Mg2Cd3STe4 (Cm)

The starting structure is that of CdTe (F-43m), with 2/5 of the Cd replaced by Mg and 1/5 of the Te replaced by S in one ordered arrangement.

How was it computed?
Structure relaxed by PBE in the program VASP. Also run on that structure: the hybrid HSE06@PBE (GPAW). Relaxed separately: the machine-learned potential PET-MAD-S 1.6.

Computing times, on virtual CPUs of a shared server
Method | k-points | One run
PBE (VASP) | 6×6×6 | not given
HSE06@PBE (GPAW) | 3×3×3 | 8.3 min on 4 CPUs
PET-MAD-S 1.6 | n/a | under 1 s on 1 CPU
One run is the wall time to compute the 10-atom cell from scratch, at fixed geometry with those k-points, plus any analysis of its bands, orbitals and charges, which differs between methods.

Spin-orbit coupling is left out of the properties listed below, though the crystal holds Te. The formation energy's elemental references include the S8 molecule.

Where are the atoms?
data_Mg2Cd3STe4
_symmetry_space_group_name_H-M 'Cm'
_symmetry_Int_Tables_number 8
_cell_length_a 15.056
_cell_length_b 4.539
_cell_length_c 11.129
_cell_angle_alpha 90
_cell_angle_beta 119.87
_cell_angle_gamma 90
loop_
_atom_site_label
_atom_site_fract_x
_atom_site_fract_y
_atom_site_fract_z
Mg1 0.9945 0 0.9911
Mg2 0.3816 0 0.5711
S1 0.8084 0 0.4617
Cd1 0.6188 0 0.4061
Cd2 0.1964 0 0.8035
Cd3 0.8071 0 0.2267
Te1 0.396 0 0.8343
Te2 0.0058 0 0.2503
Te3 0.5899 0 0.6415
Te4 0.2015 0 0.0636

What does the calculation predict?
Property | Method and value
Band gap (eV) | PBE gives 1.12, HSE06@PBE gives 1.82
Formation energy (eV/atom) | PBE gives −0.674, PET-MAD-S 1.6 gives −0.846
Volume per atom (Å³) | PBE gives 32.97, PET-MAD-S 1.6 gives 32.17
Bulk modulus (GPa) | PET-MAD-S 1.6 gives 40
Harmonic-mean electron mass (m_e) | PBE gives 0.119

In PBE the gap is direct; the valence edge is mainly Te p; the conduction edge is mainly Cd s and Te s.

What is known of its stability?
At 0 K, PET-MAD-S 1.6 finds no imaginary vibration in a supercell of 80 atoms.